Crystal record: Cs3KAu2As2 (Pm)

This crystal was built from Cs3KAu2P2 (Pm) by replacing P by As.

Method
r2SCAN: meta-GGA DFT (our DFT code), gave the structure
HSE06: hybrid DFT (VASP), relaxed for itself
PBEsol: plane-wave DFT (our DFT code), relaxed for itself
PBEsol+D3(BJ): plane-wave DFT (VASP), relaxed for itself

Computing times, on virtual CPUs of a shared AMD EPYC server
Method | k-points | One run
r2SCAN (our DFT code) | 4×4×5 | 2.2 min on 1 CPU
PBEsol (our DFT code) | 4×4×5 | 76 s on 1 CPU
PBEsol+D3(BJ) (VASP) | 4×4×5 | not given
r2SCAN+D4 (our DFT code) | 4×4×5 | 73 s on 1 CPU
HSE06 (VASP) | 3×3×3 | not given
One run is the wall time to compute the 8-atom cell from scratch, at fixed geometry with those k-points, plus any analysis of its bands, orbitals and charges, which differs between methods. Semilocal runs correct the energies, forces and stresses of HSE06 (VASP) for a coarse k-mesh, and a single run's time leaves them out.

The HSE06 k-mesh is coarse, which can put its gap about 0.05 eV off.

Structure
data_Cs3KAu2As2
_symmetry_space_group_name_H-M 'Pm'
_symmetry_Int_Tables_number 6
_cell_length_a 6.472
_cell_length_b 6.697
_cell_length_c 6.947
_cell_angle_alpha 90
_cell_angle_beta 109.47
_cell_angle_gamma 90
loop_
_atom_site_label
_atom_site_fract_x
_atom_site_fract_y
_atom_site_fract_z
As1 0.246 0 0.5611
As2 0.674 0.5 0.0728
K1 0.2813 0.5 0.3382
Cs1 0.0114 0 0.9828
Cs2 0.6564 0 0.3122
Cs3 0.9323 0.5 0.656
Au1 0.472 0.2495 0.8103

Properties
Property | Method and value
Band gap (eV) | r2SCAN gives 1.08, HSE06 gives 1.43, PBEsol gives 0.77, PBEsol+D3(BJ) gives 0.68
Formation energy (eV/atom) | r2SCAN gives −0.613, HSE06 gives −0.532, PBEsol gives −0.476, PBEsol+D3(BJ) gives −0.481
Volume per atom (Å³) | r2SCAN gives 35.49, HSE06 gives 36.08, PBEsol gives 33.76, PBEsol+D3(BJ) gives 31.20
Bulk modulus (GPa) | PBEsol gives 18
Harmonic-mean electron mass (m_e) | r2SCAN gives 0.434, HSE06 gives 0.357, PBEsol gives 0.386
Harmonic-mean hole mass (m_e) | r2SCAN gives 1.43, HSE06 gives 1.35, PBEsol gives 1.46

In r2SCAN the gap is indirect; the valence edge is mainly As p.

Stability
At 0 K, r2SCAN finds no imaginary vibration at the zone centre.